Relaxed structures: GeTaCSn

Hydrostatic pressure was applied to GeTaCSn. The atoms and the lattice relaxed at each pressure.

GeTaCSn (P3m1), at 2 GPa, relaxed in PBEsol (VASP):
{"group": "P3m1", "cell": {"a": 3.368, "c": 22.715}, "sites": [["C", "1a", 0, 0, 0.8855], ["C", "1b", "1/3", "2/3", 0.0039], ["C", "1c", "2/3", "1/3", 0.557], ["Ge", "1a", 0, 0, 0.4191], ["Ge", "1b", "1/3", "2/3", 0.7294], ["Ge", "1c", "2/3", "1/3", 0.2106], ["Sn", "1b", "1/3", "2/3", 0.1053], ["Sn", "1b", "1/3", "2/3", 0.8459], ["Sn", "1c", "2/3", "1/3", 0.3323], ["Ta", "1a", 0, 0, 0.5348], ["Ta", "1a", 0, 0, 0.9759], ["Ta", "1c", "2/3", "1/3", 0.6464]]}

GeTaCSn (P3m1), at 4 GPa, relaxed in PBEsol (VASP):
{"group": "P3m1", "cell": {"a": 3.338, "c": 22.68}, "sites": [["C", "1a", 0, 0, 0.8859], ["C", "1b", "1/3", "2/3", 0.0055], ["C", "1c", "2/3", "1/3", 0.5575], ["Ge", "1a", 0, 0, 0.4182], ["Ge", "1b", "1/3", "2/3", 0.7301], ["Ge", "1c", "2/3", "1/3", 0.2101], ["Sn", "1b", "1/3", "2/3", 0.1059], ["Sn", "1b", "1/3", "2/3", 0.846], ["Sn", "1c", "2/3", "1/3", 0.3309], ["Ta", "1a", 0, 0, 0.5333], ["Ta", "1a", 0, 0, 0.9762], ["Ta", "1c", "2/3", "1/3", 0.6466]]}

GeTaCSn (P3m1), at 6 GPa, relaxed in PBEsol (VASP):
{"group": "P3m1", "cell": {"a": 3.309, "c": 22.663}, "sites": [["C", "1a", 0, 0, 0.8862], ["C", "1b", "1/3", "2/3", 0.0069], ["C", "1c", "2/3", "1/3", 0.558], ["Ge", "1a", 0, 0, 0.4175], ["Ge", "1b", "1/3", "2/3", 0.7307], ["Ge", "1c", "2/3", "1/3", 0.2096], ["Sn", "1b", "1/3", "2/3", 0.1064], ["Sn", "1b", "1/3", "2/3", 0.846], ["Sn", "1c", "2/3", "1/3", 0.3295], ["Ta", "1a", 0, 0, 0.532], ["Ta", "1a", 0, 0, 0.9764], ["Ta", "1c", "2/3", "1/3", 0.6469]]}
